Orthorhombic TiCo2CuAlGa from first principles

TiCo2CuAlGa was derived from TiCo2NiAl2 (Amm2; itself made from CoAl by substitution) by replacing Ni by Cu, then making a 1 + 1 superlattice of Al and Ga (010) planes (on the ordered crystal's own axes).

The geometry is from r2SCAN (VASP, 500 eV cutoff) under symmetry constraints. Values from PBEsol (VASP) and the machine-learned potential PET-OMat-S follow a separate relaxation.

Computing times, on virtual CPUs of a shared Intel Xeon server
Method | k-points | One run
r2SCAN (VASP) | 11×8×3 | not given
r2SCAN (GPAW) | 11×8×3 | 11 min on 8 CPUs
PBEsol (VASP) | 11×8×3 | not given
MS-PBEl (VASP) | 11×8×3 | not given
PET-OMat-S | n/a | under 1 s on 1 CPU
One run is the wall time to compute the 12-atom cell from scratch, at fixed geometry with those k-points, plus any analysis of its bands, orbitals and charges, which differs between methods.

The properties listed below are for a state with no moment on Co. The density of states is a broadened average over interpolated bands, and can be 20% or more from the value at the Fermi level itself.

The crystal is orthorhombic (Pmm2). Its primitive cell in POSCAR format:
TiCo2CuAlGa
1.0
0 2.9207 0
0 0 4.0848
12.4327 0 0
Ga Al Ti Co Cu
2 2 2 4 2
Direct
0 0 0.0032
0 0 0.3302
0 0.5 0.5015
0 0.5 0.83
0 0 0.6733
0 0.5 0.1739
0.5 0 0.8302
0.5 0.5 0.3303
0.5 0 0.1686
0.5 0.5 0.6686
0.5 0 0.4955
0.5 0.5 0.9946

Property | r2SCAN | PBEsol | PET-OMat-S
Formation energy (eV/atom) | −0.305 | −0.388 | −0.347
Volume per atom (Å³) | 12.36 | 12.24 | 12.80
Bulk modulus (GPa) | n/a | n/a | 140
Density of states within 0.4 eV of E_F (states/eV per atom) | 0.55 | 0.58 | n/a

It has no band gap in r2SCAN.

At 0 K, PET-OMat-S finds no imaginary vibration in a supercell of 48 atoms.